Relaxed structures: Ga3AlAs3Sb

In Ga3AlAs3Sb, every As atom was replaced by N or P. Each began in the structure of Ga3AlAs3Sb, and the atoms and the lattice relaxed within its symmetry.

Ga3AlN3Sb (Amm2), unstable to distortion according to a learned potential, relaxed in PBEsol:
{"group": "Amm2", "cell": {"a": 3.251, "b": 7.079, "c": 10.123}, "sites": [["Al", "2b", 0.5, 0, 0.0026], ["Ga", "2b", 0.5, 0, 0.4492], ["Ga", "4d", 0, 0.2055, 0.2676], ["N", "2a", 0, 0, 0.1178], ["N", "4e", 0.5, 0.2438, 0.8784], ["Sb", "2a", 0, 0, 0.6383]]}

Ga3AlN3Sb (Amm2), unstable to distortion according to a learned potential, relaxed in HSE06:
{"group": "Amm2", "cell": {"a": 3.262, "b": 7.094, "c": 10.119}, "sites": [["Al", "2b", 0.5, 0, 0.0035], ["Ga", "2b", 0.5, 0, 0.4494], ["Ga", "4d", 0, 0.2072, 0.2677], ["N", "2a", 0, 0, 0.1186], ["N", "4e", 0.5, 0.2455, 0.8778], ["Sb", "2a", 0, 0, 0.6374]]}

Ga3AlP3Sb (Amm2), relaxed in r2SCAN:
{"group": "Amm2", "cell": {"a": 3.975, "b": 7.968, "c": 11.273}, "sites": [["Al", "2b", 0.5, 0, 0.0019], ["Ga", "2b", 0.5, 0, 0.4848], ["Ga", "4d", 0, 0.2363, 0.2563], ["P", "2a", 0, 0, 0.1259], ["P", "4e", 0.5, 0.2496, 0.8749], ["Sb", "2a", 0, 0, 0.625]]}

Ga3AlP3Sb (Amm2), relaxed in PBEsol:
{"group": "Amm2", "cell": {"a": 3.964, "b": 7.948, "c": 11.245}, "sites": [["Al", "2b", 0.5, 0, 0.002], ["Ga", "2b", 0.5, 0, 0.4845], ["Ga", "4d", 0, 0.2363, 0.2564], ["P", "2a", 0, 0, 0.1261], ["P", "4e", 0.5, 0.2493, 0.8748], ["Sb", "2a", 0, 0, 0.6251]]}

Ga3AlP3Sb (Amm2), relaxed in HSE06:
{"group": "Amm2", "cell": {"a": 3.98, "b": 7.977, "c": 11.287}, "sites": [["Al", "2b", 0.5, 0, 0.0019], ["Ga", "2b", 0.5, 0, 0.4849], ["Ga", "4d", 0, 0.2365, 0.2562], ["P", "2a", 0, 0, 0.1256], ["P", "4e", 0.5, 0.2492, 0.875], ["Sb", "2a", 0, 0, 0.6251]]}

Ga3AlP3Sb (Amm2), held on the lattice of Ga3AlAs3Sb, relaxed in r2SCAN:
{"group": "Amm2", "cell": {"a": 4.093, "b": 8.191, "c": 11.576}, "sites": [["Al", "2b", 0.5, 0, 0.0019], ["Ga", "2b", 0.5, 0, 0.4857], ["Ga", "4d", 0, 0.2368, 0.2559], ["P", "2a", 0, 0, 0.126], ["P", "4e", 0.5, 0.249, 0.375], ["Sb", "2a", 0, 0, 0.6246]]}

Ga3AlP3Sb (Amm2), held on the lattice of Ga3AlAs3Sb, relaxed in PBEsol:
{"group": "Amm2", "cell": {"a": 4.086, "b": 8.177, "c": 11.553}, "sites": [["Al", "2b", 0.5, 0, 0.0019], ["Ga", "2b", 0.5, 0, 0.4855], ["Ga", "4d", 0, 0.2367, 0.256], ["P", "2a", 0, 0, 0.1261], ["P", "4e", 0.5, 0.2491, 0.3749], ["Sb", "2a", 0, 0, 0.6247]]}

Ga3AlP3Sb (Amm2), held on the lattice of Ga3AlAs3Sb, relaxed in HSE06:
{"group": "Amm2", "cell": {"a": 4.1, "b": 8.205, "c": 11.598}, "sites": [["Al", "2b", 0.5, 0, 0.0019], ["Ga", "2b", 0.5, 0, 0.4858], ["Ga", "4d", 0, 0.237, 0.2559], ["P", "2a", 0, 0, 0.1258], ["P", "4e", 0.5, 0.2494, 0.3751], ["Sb", "2a", 0, 0, 0.6246]]}
